Hf3Mo4N7 (C2/m)

This crystal was built from Hf3Nb4N7 (C2/m; itself made from NbN by substitution) by replacing Nb by V, then replacing V by Mo.

How was it computed?
The DFT code relaxed the cell in r2SCAN, with the DFT code's soft PAW datasets, plane waves to 500 eV, Gaussian smearing of 0.1 eV. A copy was also relaxed with the hybrid HSE06 and PBEsol.

Computing times, on virtual CPUs of a shared AMD EPYC server
Method | k-points | One run
r2SCAN | 11×11×4 | 76 s on 2 CPUs
PBEsol | 11×11×4 | 93 s on 1 CPU
r2SCAN+SOC | 11×11×4 | 1.8 min on 6 CPUs
HSE06 | 10×10×4 | 76 s on 12 CPUs
One run is the wall time to compute the 14-atom cell from scratch, at fixed geometry with those k-points, plus any analysis of its bands, orbitals and charges, which differs between methods.

HSE06 tends to make a metal's bands too wide and its moments too large, so a GGA is often nearer to measurement. The density of states is a broadened average over interpolated bands, and can be 20% or more from the value at the Fermi level itself.

Where are the atoms?
The crystal is monoclinic (C2/m). Its primitive cell in POSCAR format:
Hf3Mo4N7
1.0
5.2145 -1.542 0.1619
5.2145 1.542 0.1619
-0.648 0 9.5057
N Mo Hf
7 4 3
Direct
0.7774 0.7774 0.6348
0.5 0.5 0.5
0.2226 0.2226 0.3652
0.924 0.924 0.2085
0.6397 0.6397 0.0626
0.3603 0.3603 0.9374
0.076 0.076 0.7915
0.4054 0.4054 0.7135
0.5946 0.5946 0.2865
0.2611 0.2611 0.1486
0.7389 0.7389 0.8514
0.1318 0.1318 0.5825
0.8682 0.8682 0.4175
0 0 0

What does the calculation predict?
Property | Method and value
Formation energy (eV/atom) | r2SCAN gives −0.991, HSE06 gives −0.864, PBEsol gives −1.008
Volume per atom (Å³) | r2SCAN gives 10.94, HSE06 gives 10.83, PBEsol gives 10.62
Density of states within 0.4 eV of E_F (states/eV per atom) | r2SCAN gives 0.41, HSE06 gives 0.28, PBEsol gives 0.46
Highest phonon at Γ (cm⁻¹) | PBEsol gives 655

It has no band gap in r2SCAN, and the states at the Fermi level are mainly Mo d. It has none in HSE06 either.

What is known of its stability?
At 0 K, PBEsol finds it unstable, with imaginary vibration at the zone centre (down to 26i cm⁻¹).